Relaxed structures: In5GaSe6

Sheets with different numbers of layers were taken from layered In5GaSe6, stacked as in the bulk. Each sheet stands free in vacuum, and its atoms and in-plane lattice relaxed.

In5GaSe6 (Cm), relaxed in PBE+D3(BJ) (GPAW):
{"group": "Cm", "cell": {"a": 16.633, "b": 3.978, "c": 12.324, "beta": 123.73}, "sites": [["Ga", "2a", 0.3157, 0.5, 0.2933], ["In", "2a", 0, 0, 0.9996], ["In", "2a", 0.1505, 0, 0.9637], ["In", "2a", 0.1745, 0.5, 0.331], ["In", "2a", 0.3326, 0, 0.6686], ["In", "2a", 0.4812, 0, 0.6288], ["Se", "2a", 0.108, 0, 0.7211], ["Se", "2a", 0.1548, 0, 0.4572], ["Se", "2a", 0.2774, 0.5, 0.0674], ["Se", "2a", 0.3178, 0.5, 0.798], ["Se", "2a", 0.4279, 0, 0.381], ["Se", "2a", 0.4902, 0, 0.1326]]}

A sheet of In5GaSe6 (Cm), 1 layer, relaxed in PBE+D3(BJ) (GPAW):
12
Lattice="10.5127 -0.0023 0 -0.7488 3.899 0 0 0 18.411" pbc="T T F"
Se 2.249 0.432 6.48
Se 8.969 1.723 6.555
Se 5.291 3.038 6.635
In 0.008 0.002 7.819
In 2.977 2.593 7.823
In 6.77 1.3 7.986
Ga 6.784 1.303 10.618
In 2.986 2.595 10.601
In 9.742 3.892 10.599
Se 5.356 3.05 11.746
Se 2.239 0.43 11.947
Se 8.899 1.709 11.86

A sheet of In5GaSe6 (Cm), 2 layers, relaxed in PBE+D3(BJ) (GPAW):
24
Lattice="10.5243 -0.0018 0 -0.7495 3.9023 0 0 0 26.642" pbc="T T F"
Se 2.248 0.432 6.456
Se 8.975 1.724 6.543
Se 5.303 3.042 6.616
In 0.009 0.002 7.799
In 2.983 2.596 7.791
In 6.774 1.301 7.974
Ga 6.785 1.303 10.607
In 3.001 2.599 10.567
In 9.754 3.897 10.577
Se 5.357 3.052 11.733
Se 8.91 1.711 11.831
Se 2.251 0.432 11.9
Se 0.707 2.159 14.752
Se 7.449 3.454 14.824
Se 4.513 0.867 14.874
In 2.202 0.423 16.071
In 8.992 1.727 16.089
In 5.238 3.029 16.228
In 2.206 0.424 18.85
In 8.965 1.722 18.865
Ga 5.251 3.032 18.863
Se 4.576 0.879 19.992
Se 7.364 3.437 20.113
Se 0.71 2.16 20.196
